Relaxed structures: V3Se4

In V3Se4, every Se atom was replaced by S or Te. Each began in the structure of V3Se4, and the atoms and the lattice relaxed within its symmetry.

V3Se4 (C2/m), spin-polarized, relaxed in LDA (SIESTA):
{"group": "C2/m", "cell": {"a": 13.158, "b": 3.334, "c": 6.061, "beta": 115.5}, "sites": [["Se", "4i", 0.1049, 0, 0.4511], ["Se", "4i", 0.141, 0.5, 0.9763], ["V", "2a", 0, 0, 0], ["V", "4i", 0.2444, 0.5, 0.6764]]}

V3S4 (C2/m), spin-polarized, relaxed in PBEsol (GPAW):
{"group": "C2/m", "cell": {"a": 12.367, "b": 3.189, "c": 5.794, "beta": 115.15}, "sites": [["S", "4i", 0.1069, 0, 0.4475], ["S", "4i", 0.1409, 0.5, 0.9777], ["V", "2a", 0, 0, 0], ["V", "4i", 0.2417, 0.5, 0.6823]]}

V3S4 (C2/m), spin-polarized, relaxed in LDA (SIESTA):
{"group": "C2/m", "cell": {"a": 12.26, "b": 3.146, "c": 5.75, "beta": 115.06}, "sites": [["S", "4i", 0.1055, 0, 0.4461], ["S", "4i", 0.1399, 0.5, 0.9734], ["V", "2a", 0, 0, 0], ["V", "4i", 0.2415, 0.5, 0.6828]]}

V3Te4 (C2/m), spin-polarized, relaxed in LDA (SIESTA):
{"group": "C2/m", "cell": {"a": 14.083, "b": 3.558, "c": 6.54, "beta": 115.74}, "sites": [["Te", "4i", 0.1032, 0, 0.4487], ["Te", "4i", 0.1422, 0.5, 0.9746], ["V", "2a", 0, 0, 0], ["V", "4i", 0.2454, 0.5, 0.6774]]}

V3Te4 (C2/m), held on the lattice of V3Se4, relaxed in PBEsol (GPAW):
{"group": "C2/m", "cell": {"a": 13.073, "b": 3.342, "c": 6.093, "beta": 115.61}, "sites": [["Te", "4i", 0.0963, 0, 0.4468], ["Te", "4i", 0.1395, 0.5, 0.9613], ["V", "2a", 0, 0, 0], ["V", "4i", 0.2459, 0.5, 0.681]]}

V3Te4 (C2/m), held on the lattice of V3Se4, relaxed in LDA (SIESTA):
{"group": "C2/m", "cell": {"a": 13.154, "b": 3.334, "c": 6.062, "beta": 115.49}, "sites": [["Te", "4i", 0.0968, 0, 0.448], ["Te", "4i", 0.1393, 0.5, 0.9622], ["V", "2a", 0, 0, 0], ["V", "4i", 0.246, 0.5, 0.68]]}
